Crystal record: Ag3Cu2AuSn2 (R3m)

This crystal was derived from Ag3Cu2NiSn2 (R3m; itself made from Cu3Sn by substitution) by replacing Ni by Pd, then replacing Pd by Au.

How was it computed?
We optimised the atoms and lattice with plane-wave PBEsol in VASP, keeping the symmetry. For comparison we relaxed it with the machine-learned potential MACE-MPA-0.

Computing times, on virtual CPUs of a shared server
Method | k-points | One run
PBEsol (VASP) | 10×10×10 | 2.1 min on 6 CPUs
MACE-MPA-0 | n/a | under 1 s on 1 CPU
One run is the wall time to compute the 8-atom cell from scratch, at fixed geometry with those k-points, plus any analysis of its bands, orbitals and charges, which differs between methods.

A machine-learned potential finds that this structure, once disturbed, distorts and gains at least 42 meV per atom. The density of states is a broadened average over interpolated bands, and can be 20% or more from the value at the Fermi level itself.

What does the calculation predict?
Formation energy (eV/atom): PBEsol gives 0.041, MACE-MPA-0 gives 0.057
Volume per atom (Å³): PBEsol gives 17.00, MACE-MPA-0 gives 17.89
Density of states at E_F (states/eV per atom): PBEsol gives 0.25

It has no band gap in PBEsol.

What is known of its stability?
At 0 K, MACE-MPA-0 finds almost no stiffness against one strain. In PBEsol it is unstable against its elements.

Where are the atoms?
The crystal is trigonal (R3m). Its primitive cell in POSCAR format:
Ag3Cu2AuSn2
1.0
-4.5846 0 0
2.2923 -3.9704 0
2.2923 1.3235 7.4705
Au Cu Ag Sn
1 2 3 2
Direct
0.5008 0.7504 0.2512
0.2462 0.1231 0.3694
0.2536 0.6268 0.8804
0.75 0.375 0.1249
0.4991 0.2496 0.7487
0.7501 0.875 0.6251
0.9981 0.999 0.9971
0.0022 0.5011 0.5032